Crystal record: Mn2CN2O2 (C2/m)

The starting structure is a calculated one from the Alexandria database (agm002202603).

The geometry is from rev-vdW-DF2 (VASP, 520 eV cutoff) under symmetry constraints. Single-point runs followed with r2SCAN+rVV10 (VASP) and mTASK (VASP).

Computing times, on virtual CPUs of a shared Intel Xeon server
Method | k-points | One run
rev-vdW-DF2 (VASP) | 11×7×4 | not given
r2SCAN+rVV10 (VASP) | 11×7×4 | not given
mTASK (VASP) | 11×7×4 | not given
HSE06 (VASP) | 6×4×2 | not given
PBEsol+DMFT (w2dynamics) | 12×12×4 | 6.5 min on 8 CPUs
One run is the wall time to compute the 14-atom cell from scratch, at fixed geometry with those k-points, plus any analysis of its bands, orbitals and charges, which differs between methods. DMFT's k-points and times are for primitive cells, which can have fewer atoms, and one run covers its bands and all the iterations of its loop.

A machine-learned potential finds that this structure, once disturbed, distorts and gains at least 74 meV per atom. The formation energy's elemental references include diamond-cubic C and antiferromagnetic fcc Mn. mTASK is a more strongly nonlocal form of the meta-GGA TASK, made for the gaps of low-dimensional materials. The density of states is a broadened average over interpolated bands, and can be 20% or more from the value at the Fermi level itself. Bulk Mn2CN2O2 was computed with one antiparallel order, which can lower its symmetry. At its relaxed geometry under rev-vdW-DF2, the parallel order ends about 170 meV per magnetic atom higher, and no other order was tried.

The crystal is monoclinic (C2/m). Its 14-atom cell in extended XYZ format, in Å:
14
Lattice="3.0983 0 0 0 5.1011 -0.0294 0 -0.0476 9.0643" pbc="T T T"
C 1.549 0.818 6.078
C 0 3.369 6.063
N 1.549 0.764 4.844
N 1.549 0.872 7.312
N 0 3.315 4.829
N 0 3.422 7.297
O 0 5.03 2.762
O 0 1.755 0.3
O 1.549 2.479 2.776
O 1.549 4.306 0.285
Mn 0 0.017 8.585
Mn 0 1.619 3.571
Mn 1.549 2.568 8.57
Mn 1.549 4.17 3.556

Property | Method and value
Formation energy (eV/atom) | rev-vdW-DF2 gives −0.766
Volume per atom (Å³) | rev-vdW-DF2 gives 10.23
Density of states within 0.4 eV of E_F (states/eV per atom) | rev-vdW-DF2 gives 0.45, r2SCAN+rVV10 gives 0.35, mTASK gives 0.31

It has no band gap in rev-vdW-DF2, and the states at the Fermi level are mainly Mn d. Dynamical mean-field theory (PBEsol+DMFT in w2dynamics; U = 6.8 eV and J = 0.76 eV on Mn d; a static U of 6 eV on N p and 8 eV on O p) describes the paramagnet at 600 K. Such results depend on U and J, and some true Mott insulators stay metals. The paramagnet is a bad metal, in which d electrons of Mn scatter too strongly to form quasiparticles, so it has no mass enhancement. It has unscreened d moments of up to 3.8 μB.